Relaxed structures: HfAu2

In HfAu2, one Hf atom in 9 was replaced by Al, V or Nb. All runs used one cell of 27 atoms, in which the atoms and the lattice relaxed.

HfAu2 (I4/mmm), relaxed in TPSS (VASP):
{"group": "I4/mmm", "cell": {"a": 3.536, "c": 8.766}, "sites": [["Au", "4e", 0, 0, 0.3324], ["Hf", "2a", 0, 0, 0]]}

Al substituting for Hf in HfAu2 (I4/mmm), 1 in 9, relaxed in PBEsol (VASP):
{"group": "I4/mmm", "cell": {"a": 10.546, "c": 8.609}, "sites": [["Al", "2a", 0, 0, 0], ["Au", "4e", 0, 0, 0.333], ["Au", "16m", 0.1653, 0.1653, 0.1661], ["Au", "16n", 0, 0.3329, 0.333], ["Hf", "8h", 0.1674, 0.1674, 0.5], ["Hf", "8i", 0, 0.3298, 0]]}

V substituting for Hf in HfAu2 (I4/mmm), 1 in 9, relaxed in PBEsol (VASP):
{"group": "I4/mmm", "cell": {"a": 10.507, "c": 8.629}, "sites": [["Au", "4e", 0, 0, 0.3279], ["Au", "16m", 0.1666, 0.1666, 0.167], ["Au", "16n", 0, 0.334, 0.3334], ["Hf", "8h", 0.1663, 0.1663, 0.5], ["Hf", "8i", 0, 0.3292, 0], ["V", "2a", 0, 0, 0]]}

Nb substituting for Hf in HfAu2 (I4/mmm), 1 in 9, relaxed in PBEsol (VASP):
{"group": "I4/mmm", "cell": {"a": 10.52, "c": 8.668}, "sites": [["Au", "4e", 0, 0, 0.3294], ["Au", "16m", 0.1677, 0.1677, 0.1688], ["Au", "16n", 0, 0.3347, 0.3336], ["Hf", "8h", 0.1663, 0.1663, 0.5], ["Hf", "8i", 0, 0.329, 0], ["Nb", "2a", 0, 0, 0]]}

Nb substituting for Hf in HfAu2 (I4/mmm), 1 in 9, relaxed in TPSS (VASP):
{"group": "I4/mmm", "cell": {"a": 10.575, "c": 8.783}, "sites": [["Au", "4e", 0, 0, 0.3298], ["Au", "16m", 0.1679, 0.1679, 0.169], ["Au", "16n", 0, 0.335, 0.3339], ["Hf", "8h", 0.1663, 0.1663, 0.5], ["Hf", "8i", 0, 0.3285, 0], ["Nb", "2a", 0, 0, 0]]}
